Relaxed structures: TiNbMo2

One point defect at a time was put into TiNbMo2: Mo vacancy; Ti-on-Mo antisite; C interstitial. The perfect cell has 32 atoms. Its lattice was held, and the atoms relaxed.

A neutral Mo vacancy in TiNbMo2 (C2/m), 32-atom cell, relaxed in PBE:
31
Lattice="0 8.8301 0 0.2117 -4.4151 7.8821 7.4692 -4.4151 -2.6271" pbc="T T T"
Mo 5.17 -2.212 -1.34
Mo 5.142 2.202 -1.313
Nb 7.069 -4.415 0
Ti 1.448 0.046 0.037
Ti 4.261 -0.009 -0.021
Ti 7.069 0 0
Nb 1.432 4.419 0.009
Nb 4.252 4.437 -0.028
Mo 3.334 -2.208 1.314
Mo 6.159 -2.201 1.313
Mo 0.491 2.214 1.305
Mo 3.334 2.208 1.314
Mo 6.177 2.201 1.323
Mo 0.509 6.616 1.315
Ti 5.219 -4.461 2.591
Nb 5.236 -0.004 2.619
Ti 2.407 4.424 2.648
Nb 2.416 -0.022 2.655
Mo 7.174 -6.623 3.941
Mo 4.34 -2.221 3.933
Mo 1.526 2.213 3.94
Mo 1.498 -2.203 3.968
Mo 4.366 2.203 3.955
Nb 6.295 -4.337 5.203
Ti 6.302 -0.122 5.218
Nb 3.44 -4.415 5.255
Ti 3.44 0 5.255
Ti 0.578 0.122 5.291
Nb 0.584 4.337 5.307
Mo 2.514 -2.203 6.555
Mo 2.539 2.221 6.577

A neutral Ti-on-Mo antisite in TiNbMo2 (C2/m), 32-atom cell, relaxed in PBE:
32
Lattice="0 8.8301 0 0.2117 -4.4151 7.8821 7.4692 -4.4151 -2.6271" pbc="T T T"
Mo 5.142 -2.2 -1.303
Mo 5.167 2.209 -1.339
Nb 7.069 -4.415 0
Ti 1.399 -0.021 -0.015
Ti 4.234 -0.01 0.012
Ti 7.069 0 0
Nb 1.397 4.435 -0.013
Nb 4.233 4.42 0.011
Mo 3.334 -2.208 1.314
Mo 6.171 -2.209 1.303
Mo 0.535 2.209 1.323
Mo 3.334 2.208 1.314
Mo 6.133 2.206 1.305
Mo 0.497 6.624 1.325
Ti 5.269 -4.394 2.642
Nb 2.435 -0.005 2.616
Nb 5.271 -0.02 2.64
Ti 2.434 4.425 2.615
Mo 7.174 -6.623 3.941
Mo 1.526 -2.215 3.931
Ti 7.174 -2.208 3.941
Mo 4.324 2.213 3.924
Mo 4.345 -2.205 3.952
Mo 1.5 2.206 3.967
Ti 0.629 -0.093 5.22
Nb 0.63 4.458 5.231
Nb 6.25 -4.458 5.279
Nb 3.44 -4.415 5.255
Ti 3.44 0 5.255
Ti 6.25 0.093 5.29
Mo 2.555 -2.213 6.586
Mo 2.535 2.205 6.557

A neutral C interstitial in TiNbMo2 (C2/m), 32-atom cell, relaxed in PBE:
33
Lattice="0 8.8301 0 0.2117 -4.4151 7.8821 7.4692 -4.4151 -2.6271" pbc="T T T"
C 6.974 -3.286 -1.986
Mo 5.195 -2.258 -1.326
Mo 5.107 2.137 -1.268
Nb 7.041 -4.387 -0.052
Ti 1.307 0.037 0.035
Ti 4.209 0.009 0.032
Nb 4.224 4.413 0.016
Nb 1.441 4.488 -0.007
Ti 7.051 0.09 0.061
Mo 3.331 -2.193 1.307
Mo 6.15 -2.2 1.325
Mo 6.139 2.212 1.344
Mo 0.495 6.63 1.33
Mo 3.372 2.235 1.354
Mo 0.72 2.453 1.495
Ti 5.279 -4.453 2.647
Nb 2.404 0.009 2.644
Nb 5.227 -0.018 2.601
Ti 2.454 4.486 2.672
Mo 4.281 -2.26 3.931
Mo 7.153 -2.277 3.913
Mo 7.157 -6.671 4.026
Mo 1.477 -2.182 3.982
Mo 1.541 2.226 4.009
Mo 4.331 2.186 3.962
Ti 6.065 -0.306 5.149
Nb 3.443 -4.433 5.301
Nb 6.268 -4.427 5.284
Ti 0.607 0.019 5.26
Ti 3.377 -0.02 5.274
Nb 0.599 4.417 5.277
Mo 2.516 -2.201 6.6
Mo 2.522 2.217 6.576
